Crystal record: ScRe5Sn2C2 (I4/mmm)

ScRe5Sn2C2 was derived from ScMn5Sn2C2 (I4/mmm; itself made from Mn3SnC by substitution) by replacing Mn by Re.

Method
PBE: plane-wave DFT (VASP), gave the structure
PET-OMat-S: machine-learned potential, relaxed for itself
r2SCAN: meta-GGA DFT (VASP), at the PBE geometry

Computing times, on virtual CPUs of a shared server
Method | k-points | One run
PBE (VASP) | 7×7×7 | 3.4 min on 2 CPUs
r2SCAN (VASP) | 7×7×7 | 11 min on 1 CPU
PET-OMat-S | n/a | under 1 s on 1 CPU
One run is the wall time to compute the 10-atom cell from scratch, at fixed geometry with those k-points, plus any analysis of its bands, orbitals and charges, which differs between methods.

A machine-learned potential finds that this structure, once disturbed, distorts and gains at least 57 meV per atom. The density of states is a broadened average over interpolated bands, and can be 20% or more from the value at the Fermi level itself. The formation energy's elemental references include diamond-cubic C.

Properties
Property | Method and value
Formation energy (eV/atom) | PBE gives 0.282, PET-OMat-S gives 0.250
Volume per atom (Å³) | PBE gives 14.85, PET-OMat-S gives 14.83
Bulk modulus (GPa) | PET-OMat-S gives 229
Density of states at E_F (states/eV per atom) | PBE gives 0.87, r2SCAN gives 0.77
Highest phonon at Γ (cm⁻¹) | PET-OMat-S gives 762

It has no band gap in PBE, and the states at the Fermi level are mainly Re d.

Stability
At 0 K, local-orbital PBEsol in the program CP2K finds it unstable, with imaginary vibration at the zone centre (down to 138i cm⁻¹). In PBE it is unstable against its elements.

Structure
The crystal is tetragonal (I4/mmm). Its primitive cell in extended XYZ format, in Å:
10
Lattice="-0.3607 5.9748 0 -5.9843 -0.1274 0 3.1725 -2.9237 4.1492" pbc="T T T"
C -1.641 1.512 0
C -4.704 4.335 0
Sc 0 0 0
Re -2.992 -0.064 0
Re 1.586 -1.462 2.075
Re -0.18 2.987 0
Re -1.586 1.462 2.075
Re -3.173 2.924 0
Sn 1.406 1.526 2.075
Sn -1.406 -1.526 2.075